Relaxed structures: Cd3Hg2STe4

In Cd3Hg2STe4, every Cd atom was replaced by Mg or Zn. Each began in the structure of Cd3Hg2STe4, and the atoms and the lattice relaxed within its symmetry.

Cd3Hg2STe4 (R3m), relaxed in PBEsol (our DFT code):
{"group": "R3m", "cell": {"a": 4.507, "c": 55.125}, "sites": [["Cd", "3a", 0, 0, 0.3976], ["Cd", "3a", 0, 0, 0.605], ["Cd", "3a", 0, 0, 0.8], ["Hg", "3a", 0, 0, 0.2022], ["Hg", "3a", 0, 0, 0.9951], ["S", "3a", 0, 0, 0.9488], ["Te", "3a", 0, 0, 0.1514], ["Te", "3a", 0, 0, 0.3469], ["Te", "3a", 0, 0, 0.5538], ["Te", "3a", 0, 0, 0.7491]]}

Cd3Hg2STe4 (R3m), relaxed in vdW-DF3-opt2 (Quantum ESPRESSO):
{"group": "R3m", "cell": {"a": 4.559, "c": 55.836}, "sites": [["Cd", "3a", 0, 0, 0.2001], ["Cd", "3a", 0, 0, 0.3948], ["Cd", "3a", 0, 0, 0.6024], ["Hg", "3a", 0, 0, 0.005], ["Hg", "3a", 0, 0, 0.7978], ["S", "3a", 0, 0, 0.0513], ["Te", "3a", 0, 0, 0.2509], ["Te", "3a", 0, 0, 0.446], ["Te", "3a", 0, 0, 0.653], ["Te", "3a", 0, 0, 0.8487]]}

Cd3Hg2STe4 (R3m), relaxed in HISS (our DFT code):
{"group": "R3m", "cell": {"a": 4.519, "c": 55.388}, "sites": [["Cd", "3a", 0, 0, 0.1999], ["Cd", "3a", 0, 0, 0.3953], ["Cd", "3a", 0, 0, 0.6024], ["Hg", "3a", 0, 0, 0.0048], ["Hg", "3a", 0, 0, 0.7977], ["S", "3a", 0, 0, 0.0509], ["Te", "3a", 0, 0, 0.2509], ["Te", "3a", 0, 0, 0.4464], ["Te", "3a", 0, 0, 0.6533], ["Te", "3a", 0, 0, 0.8484]]}

Cd3Hg2STe4 (R3m), relaxed in vdW-DF-C09 (SIESTA):
{"group": "R3m", "cell": {"a": 4.53, "c": 55.308}, "sites": [["Cd", "3a", 0, 0, 0.2002], ["Cd", "3a", 0, 0, 0.3944], ["Cd", "3a", 0, 0, 0.6025], ["Hg", "3a", 0, 0, 0.0052], ["Hg", "3a", 0, 0, 0.7974], ["S", "3a", 0, 0, 0.0517], ["Te", "3a", 0, 0, 0.251], ["Te", "3a", 0, 0, 0.4458], ["Te", "3a", 0, 0, 0.6534], ["Te", "3a", 0, 0, 0.8484]]}

Mg3Hg2STe4 (R3m), relaxed in vdW-DF3-opt2 (Quantum ESPRESSO):
{"group": "R3m", "cell": {"a": 4.505, "c": 55.141}, "sites": [["Hg", "3a", 0, 0, 0.0057], ["Hg", "3a", 0, 0, 0.798], ["Mg", "3a", 0, 0, 0.1999], ["Mg", "3a", 0, 0, 0.3942], ["Mg", "3a", 0, 0, 0.6016], ["S", "3a", 0, 0, 0.0526], ["Te", "3a", 0, 0, 0.2508], ["Te", "3a", 0, 0, 0.4451], ["Te", "3a", 0, 0, 0.6524], ["Te", "3a", 0, 0, 0.8495]]}

Mg3Hg2STe4 (R3m), relaxed in r2SCAN (our DFT code):
{"group": "R3m", "cell": {"a": 4.499, "c": 55.105}, "sites": [["Hg", "3a", 0, 0, 0.0055], ["Hg", "3a", 0, 0, 0.7979], ["Mg", "3a", 0, 0, 0.1998], ["Mg", "3a", 0, 0, 0.3945], ["Mg", "3a", 0, 0, 0.6017], ["S", "3a", 0, 0, 0.0523], ["Te", "3a", 0, 0, 0.2509], ["Te", "3a", 0, 0, 0.4454], ["Te", "3a", 0, 0, 0.6526], ["Te", "3a", 0, 0, 0.8494]]}

Mg3Hg2STe4 (R3m), relaxed in HISS (our DFT code):
{"group": "R3m", "cell": {"a": 4.477, "c": 54.869}, "sites": [["Hg", "3a", 0, 0, 0.0055], ["Hg", "3a", 0, 0, 0.7977], ["Mg", "3a", 0, 0, 0.1997], ["Mg", "3a", 0, 0, 0.3946], ["Mg", "3a", 0, 0, 0.6019], ["S", "3a", 0, 0, 0.052], ["Te", "3a", 0, 0, 0.2509], ["Te", "3a", 0, 0, 0.4456], ["Te", "3a", 0, 0, 0.653], ["Te", "3a", 0, 0, 0.849]]}

Mg3Hg2STe4 (R3m), relaxed in vdW-DF-C09 (SIESTA):
{"group": "R3m", "cell": {"a": 4.5, "c": 54.922}, "sites": [["Hg", "3a", 0, 0, 0.2027], ["Hg", "3a", 0, 0, 0.9938], ["Mg", "3a", 0, 0, 0.398], ["Mg", "3a", 0, 0, 0.6062], ["Mg", "3a", 0, 0, 0.8002], ["S", "3a", 0, 0, 0.947], ["Te", "3a", 0, 0, 0.1512], ["Te", "3a", 0, 0, 0.3468], ["Te", "3a", 0, 0, 0.555], ["Te", "3a", 0, 0, 0.749]]}

Zn3Hg2STe4 (R3m), unstable to distortion according to a learned potential, relaxed in PBEsol (our DFT code):
{"group": "R3m", "cell": {"a": 4.316, "c": 53.305}, "sites": [["Hg", "3a", 0, 0, 0.0049], ["Hg", "3a", 0, 0, 0.8], ["S", "3a", 0, 0, 0.0521], ["Te", "3a", 0, 0, 0.2507], ["Te", "3a", 0, 0, 0.4445], ["Te", "3a", 0, 0, 0.6491], ["Te", "3a", 0, 0, 0.8519], ["Zn", "3a", 0, 0, 0.2014], ["Zn", "3a", 0, 0, 0.3952], ["Zn", "3a", 0, 0, 0.6002]]}

Zn3Hg2STe4 (R3m), unstable to distortion according to a learned potential, relaxed in vdW-DF3-opt2 (Quantum ESPRESSO):
{"group": "R3m", "cell": {"a": 4.353, "c": 53.996}, "sites": [["Hg", "3a", 0, 0, 0.1998], ["Hg", "3a", 0, 0, 0.9949], ["S", "3a", 0, 0, 0.9477], ["Te", "3a", 0, 0, 0.1479], ["Te", "3a", 0, 0, 0.3511], ["Te", "3a", 0, 0, 0.5558], ["Te", "3a", 0, 0, 0.7494], ["Zn", "3a", 0, 0, 0.3999], ["Zn", "3a", 0, 0, 0.6049], ["Zn", "3a", 0, 0, 0.7985]]}

Zn3Hg2STe4 (R3m), unstable to distortion according to a learned potential, relaxed in r2SCAN (our DFT code):
{"group": "R3m", "cell": {"a": 4.351, "c": 53.753}, "sites": [["Hg", "3a", 0, 0, 0.1999], ["Hg", "3a", 0, 0, 0.9953], ["S", "3a", 0, 0, 0.948], ["Te", "3a", 0, 0, 0.148], ["Te", "3a", 0, 0, 0.351], ["Te", "3a", 0, 0, 0.5555], ["Te", "3a", 0, 0, 0.7494], ["Zn", "3a", 0, 0, 0.3998], ["Zn", "3a", 0, 0, 0.6045], ["Zn", "3a", 0, 0, 0.7986]]}

Zn3Hg2STe4 (R3m), unstable to distortion according to a learned potential, relaxed in HISS (our DFT code):
{"group": "R3m", "cell": {"a": 4.338, "c": 53.452}, "sites": [["Hg", "3a", 0, 0, 0.2003], ["Hg", "3a", 0, 0, 0.9955], ["S", "3a", 0, 0, 0.9481], ["Te", "3a", 0, 0, 0.1484], ["Te", "3a", 0, 0, 0.3504], ["Te", "3a", 0, 0, 0.5552], ["Te", "3a", 0, 0, 0.7493], ["Zn", "3a", 0, 0, 0.3996], ["Zn", "3a", 0, 0, 0.6043], ["Zn", "3a", 0, 0, 0.7988]]}

Zn3Hg2STe4 (R3m), unstable to distortion according to a learned potential, relaxed in vdW-DF-C09 (SIESTA):
{"group": "R3m", "cell": {"a": 4.35, "c": 53.869}, "sites": [["Hg", "3a", 0, 0, 0.0054], ["Hg", "3a", 0, 0, 0.7996], ["S", "3a", 0, 0, 0.0525], ["Te", "3a", 0, 0, 0.2508], ["Te", "3a", 0, 0, 0.4441], ["Te", "3a", 0, 0, 0.6496], ["Te", "3a", 0, 0, 0.8515], ["Zn", "3a", 0, 0, 0.2015], ["Zn", "3a", 0, 0, 0.3945], ["Zn", "3a", 0, 0, 0.6005]]}

Zn3Hg2STe4 (R3m), held on the lattice of Cd3Hg2STe4, relaxed in PBEsol (our DFT code):
{"group": "R3m", "cell": {"a": 4.507, "c": 55.124}, "sites": [["Hg", "3a", 0, 0, 0.0041], ["Hg", "3a", 0, 0, 0.7994], ["S", "3a", 0, 0, 0.0512], ["Te", "3a", 0, 0, 0.2508], ["Te", "3a", 0, 0, 0.4452], ["Te", "3a", 0, 0, 0.6496], ["Te", "3a", 0, 0, 0.8518], ["Zn", "3a", 0, 0, 0.2014], ["Zn", "3a", 0, 0, 0.3961], ["Zn", "3a", 0, 0, 0.6004]]}

Zn3Hg2STe4 (R3m), held on the lattice of Cd3Hg2STe4, relaxed in vdW-DF3-opt2 (Quantum ESPRESSO):
{"group": "R3m", "cell": {"a": 4.559, "c": 55.837}, "sites": [["Hg", "3a", 0, 0, 0.2005], ["Hg", "3a", 0, 0, 0.9957], ["S", "3a", 0, 0, 0.9486], ["Te", "3a", 0, 0, 0.148], ["Te", "3a", 0, 0, 0.3507], ["Te", "3a", 0, 0, 0.555], ["Te", "3a", 0, 0, 0.7493], ["Zn", "3a", 0, 0, 0.3997], ["Zn", "3a", 0, 0, 0.6039], ["Zn", "3a", 0, 0, 0.7985]]}

Zn3Hg2STe4 (R3m), held on the lattice of Cd3Hg2STe4, relaxed in r2SCAN (our DFT code):
{"group": "R3m", "cell": {"a": 4.551, "c": 55.668}, "sites": [["Hg", "3a", 0, 0, 0.004], ["Hg", "3a", 0, 0, 0.7994], ["S", "3a", 0, 0, 0.0512], ["Te", "3a", 0, 0, 0.2508], ["Te", "3a", 0, 0, 0.4451], ["Te", "3a", 0, 0, 0.6495], ["Te", "3a", 0, 0, 0.8519], ["Zn", "3a", 0, 0, 0.2015], ["Zn", "3a", 0, 0, 0.3963], ["Zn", "3a", 0, 0, 0.6004]]}

Zn3Hg2STe4 (R3m), held on the lattice of Cd3Hg2STe4, relaxed in HISS (our DFT code):
{"group": "R3m", "cell": {"a": 4.519, "c": 55.394}, "sites": [["Hg", "3a", 0, 0, 0.2008], ["Hg", "3a", 0, 0, 0.9961], ["S", "3a", 0, 0, 0.9489], ["Te", "3a", 0, 0, 0.1486], ["Te", "3a", 0, 0, 0.35], ["Te", "3a", 0, 0, 0.5546], ["Te", "3a", 0, 0, 0.7493], ["Zn", "3a", 0, 0, 0.3993], ["Zn", "3a", 0, 0, 0.6036], ["Zn", "3a", 0, 0, 0.7987]]}

Zn3Hg2STe4 (R3m), held on the lattice of Cd3Hg2STe4, relaxed in vdW-DF-C09 (SIESTA):
{"group": "R3m", "cell": {"a": 4.53, "c": 55.31}, "sites": [["Hg", "3a", 0, 0, 0.0045], ["Hg", "3a", 0, 0, 0.7991], ["S", "3a", 0, 0, 0.0516], ["Te", "3a", 0, 0, 0.251], ["Te", "3a", 0, 0, 0.4451], ["Te", "3a", 0, 0, 0.65], ["Te", "3a", 0, 0, 0.8514], ["Zn", "3a", 0, 0, 0.2014], ["Zn", "3a", 0, 0, 0.3954], ["Zn", "3a", 0, 0, 0.6006]]}
